Al3Ta3N8 (R-3m)

This crystal was built from Al3V3N8 (R-3m; itself made from Ge3N4 by substitution) by replacing V by Ta.

The geometry is from PBE (VASP, 520 eV cutoff) under symmetry constraints. Single-point runs followed with the hybrid HSE06 (VASP). Values from the machine-learned potential PET-OMAD-S follow a separate relaxation.

Computing times, on virtual CPUs of a shared server
Method | k-points | One run
PBE (VASP) | 6×6×6 | 6 min on 1 CPU
HSE06 (VASP) | 3×3×3 | 6.6 min on 8 CPUs
PET-OMAD-S | n/a | under 1 s on 1 CPU
One run is the wall time to compute the 14-atom cell from scratch, at fixed geometry with those k-points, plus any analysis of its bands, orbitals and charges, which differs between methods.

The HSE06 k-mesh misses a band edge, which was reached by a step of 0.18 eV along the PBE bands.

Property | Method and value
Band gap (eV) | PBE gives 1.36, HSE06 gives 2.43
Formation energy (eV/atom) | PBE gives −1.029, PET-OMAD-S gives −1.174
Volume per atom (Å³) | PBE gives 11.05, PET-OMAD-S gives 10.81
Bulk modulus (GPa) | PET-OMAD-S gives 229
Harmonic-mean electron mass (m_e) | PBE gives 0.402
Harmonic-mean hole mass (m_e) | PBE gives 0.67

In PBE the gap is indirect; the valence edge is mainly N p; the conduction edge is mainly Ta d.

At 0 K, PET-OMAD-S finds no imaginary vibration at the zone centre.

Trigonal, R-3m (No. 166, hexagonal axes), with a = 6.024 Å, c = 14.766 Å
N 18h (0.1575, 0.3149, 0.0867), 6c (0, 0, 0.2394)
Al 9d (0, 1/2, 1/2)
Ta 3a (0, 0, 0), 6c (0, 0, 0.3729)

Al has 6 N at 2.04 to 2.06 Å.